Relaxed structures: CaZn2As2

In CaZn2As2, every As atom was replaced by N, P or Sb. Each began in the structure of CaZn2As2, and the atoms and the lattice relaxed within its symmetry.

CaZn2P2 (P-3m1), held on the lattice of CaZn2As2, relaxed in PBEsol (VASP):
{"group": "P-3m1", "cell": {"a": 4.126, "c": 6.919}, "sites": [["Ca", "1a", 0, 0, 0], ["P", "2d", "1/3", "2/3", 0.266], ["Zn", "2d", "1/3", "2/3", 0.6331]]}
